Crystal record: Li3CuCl6 (R3)

Li3CuCl6 was modelled from Li3AgF6 (R3) by replacing Ag by Cu, then replacing F by Cl.

Method
HSE06: hybrid DFT (VASP), gave the structure
r2SCAN: meta-GGA DFT (VASP), relaxed for itself
PBEsol+U+D3(BJ): local-orbital DFT (SIESTA; U = 5 eV on Cu 3d), at the HSE06 geometry

Computing times, on virtual CPUs of a shared Intel Xeon server
Method | k-points | One run
HSE06 (VASP) | 3×3×3 | not given
r2SCAN (VASP) | 6×6×6 | not given
PBEsol+U+D3(BJ) (SIESTA) | 6×6×6 | 71 s on 4 CPUs
PBEsol+DMFT (w2dynamics) | 8×8×8 | not given
One run is the wall time to compute the 10-atom cell from scratch, at fixed geometry with those k-points, plus any analysis of its bands, orbitals and charges, which differs between methods. Semilocal runs correct the energies, forces and stresses of HSE06 (VASP) for a coarse k-mesh, and a single run's time leaves them out. DMFT's k-points and times are for primitive cells, which can have fewer atoms, and one run covers its bands and all the iterations of its loop.

The HSE06 k-mesh is coarse, which can put its gap about 0.05 eV off. The spins were started parallel, and another order may lie lower.

Properties
Property | Method and value
Band gap (eV) | HSE06 gives 1.48, r2SCAN gives 0.66, PBEsol+U+D3(BJ) gives 0.39
Formation energy (eV/atom) | HSE06 gives −1.243, r2SCAN gives −1.415
Spin moment per atom (μB) | HSE06 gives 0.20, r2SCAN gives 0.20, PBEsol+U+D3(BJ) gives 0.20
Volume per atom (Å³) | HSE06 gives 19.17, r2SCAN gives 18.76
Harmonic-mean electron mass (m_e) | HSE06 gives 2.037, r2SCAN gives 1.840
Harmonic-mean hole mass (m_e) | HSE06 gives 1.11, r2SCAN gives 1.21

In HSE06 the valence edge is mainly Cl p. The machine-learned potential SevenNet-0 has no result, as it relaxes the crystal to another structure. Dynamical mean-field theory (PBEsol+DMFT in w2dynamics; U = 9.4 eV and J = 0.98 eV on Cu d; a static U of 4 eV on Cl p) describes the paramagnet at 600 K. Such results depend on U and J, and some true Mott insulators stay metals. The paramagnet is a metal whose quasiparticles are damped, so its mass enhancement is rough. It has a mass enhancement of 1.9 and no large unscreened d moment.

Structure
The crystal is trigonal (R3). Its primitive cell in extended XYZ format, in Å:
10
Lattice="3.1196 1.8011 5.6874 -3.1196 1.8011 5.6874 0 -3.6022 5.6874" pbc="T T T"
Li 0 0 16.908
Li 0 0 13.512
Li 0 0 8.612
Cl -1.871 0.012 6.769
Cl 0.946 1.614 6.769
Cl 0.925 -1.626 6.769
Cl -1.086 -1.974 9.724
Cl -1.167 1.928 9.724
Cl 2.253 0.047 9.724
Cu 0 0 5.328